Relaxed structures: Hf2Zr4Ni3Pt3Ge6

Shear strain was applied to Hf2Zr4Ni3Pt3Ge6 between [100] and [001]. The strain is the decrease of the right angle between them, in hundredths of a radian. Indices refer to the conventional cell of the ordered crystal (P-4m2). On the cubic axes of the simpler crystal in which Hf and Zr, and Ni and Pt, aren't told apart, [001] is of the type <100> and [100] is of the type <110>. Only the atoms relaxed in the strained cells.

Hf2Zr4Ni3Pt3Ge6 (P-4m2), +0.75% shear strain between [100] and [001], relaxed in PBEsol:
{"group": "Pm", "cell": {"a": 4.209, "b": 4.209, "c": 18.084, "beta": 90.43}, "sites": [["Ge", "1a", 0.0002, 0, 0.8294], ["Ge", "1a", 0.0004, 0, 0.1621], ["Ge", "1a", 0.0013, 0, 0.5117], ["Ge", "1b", 0.4997, 0.5, 0.9883], ["Ge", "1b", 0.5007, 0.5, 0.6706], ["Ge", "1b", 0.5008, 0.5, 0.3379], ["Hf", "1a", 0.9982, 0, 0.9861], ["Hf", "1b", 0.4998, 0.5, 0.5139], ["Ni", "1a", 0.5006, 0, 0.75], ["Ni", "1b", 0.0001, 0.5, 0.9087], ["Ni", "1b", 0.001, 0.5, 0.5913], ["Pt", "1a", 0.4998, 0, 0.0741], ["Pt", "1a", 0.5006, 0, 0.4259], ["Pt", "1b", 0.0003, 0.5, 0.25], ["Zr", "1a", 0.999, 0, 0.3378], ["Zr", "1a", 0.9996, 0, 0.6709], ["Zr", "1b", 0.4987, 0.5, 0.1621], ["Zr", "1b", 0.4991, 0.5, 0.8291]]}

Hf2Zr4Ni3Pt3Ge6 (P-4m2), +1.5% shear strain between [100] and [001], relaxed in PBEsol:
{"group": "Pm", "cell": {"a": 4.209, "b": 4.209, "c": 18.084, "beta": 90.86}, "sites": [["Ge", "1a", 0.0004, 0, 0.8294], ["Ge", "1a", 0.0008, 0, 0.1621], ["Ge", "1a", 0.0027, 0, 0.5117], ["Ge", "1b", 0.4994, 0.5, 0.9883], ["Ge", "1b", 0.5014, 0.5, 0.6707], ["Ge", "1b", 0.5016, 0.5, 0.3379], ["Hf", "1a", 0.9964, 0, 0.9861], ["Hf", "1b", 0.4997, 0.5, 0.5139], ["Ni", "1a", 0.5011, 0, 0.75], ["Ni", "1b", 0.0002, 0.5, 0.9087], ["Ni", "1b", 0.0021, 0.5, 0.5913], ["Pt", "1a", 0.4997, 0, 0.0741], ["Pt", "1a", 0.5012, 0, 0.4259], ["Pt", "1b", 0.0007, 0.5, 0.25], ["Zr", "1a", 0.9981, 0, 0.3378], ["Zr", "1a", 0.9991, 0, 0.6709], ["Zr", "1b", 0.4974, 0.5, 0.1621], ["Zr", "1b", 0.4981, 0.5, 0.8291]]}

Hf2Zr4Ni3Pt3Ge6 (P-4m2), +2.25% shear strain between [100] and [001], relaxed in PBEsol:
{"group": "Pm", "cell": {"a": 4.209, "b": 4.209, "c": 18.085, "beta": 91.29}, "sites": [["Ge", "1a", 0.0007, 0, 0.8294], ["Ge", "1a", 0.0012, 0, 0.1621], ["Ge", "1a", 0.004, 0, 0.5117], ["Ge", "1b", 0.4991, 0.5, 0.9884], ["Ge", "1b", 0.5022, 0.5, 0.6707], ["Ge", "1b", 0.5023, 0.5, 0.338], ["Hf", "1a", 0.9946, 0, 0.986], ["Hf", "1b", 0.4995, 0.5, 0.5139], ["Ni", "1a", 0.5017, 0, 0.75], ["Ni", "1b", 0.0003, 0.5, 0.9087], ["Ni", "1b", 0.0031, 0.5, 0.5913], ["Pt", "1a", 0.4995, 0, 0.0741], ["Pt", "1a", 0.5018, 0, 0.4259], ["Pt", "1b", 0.001, 0.5, 0.25], ["Zr", "1a", 0.9971, 0, 0.3378], ["Zr", "1a", 0.9987, 0, 0.6709], ["Zr", "1b", 0.4961, 0.5, 0.1621], ["Zr", "1b", 0.4972, 0.5, 0.829]]}
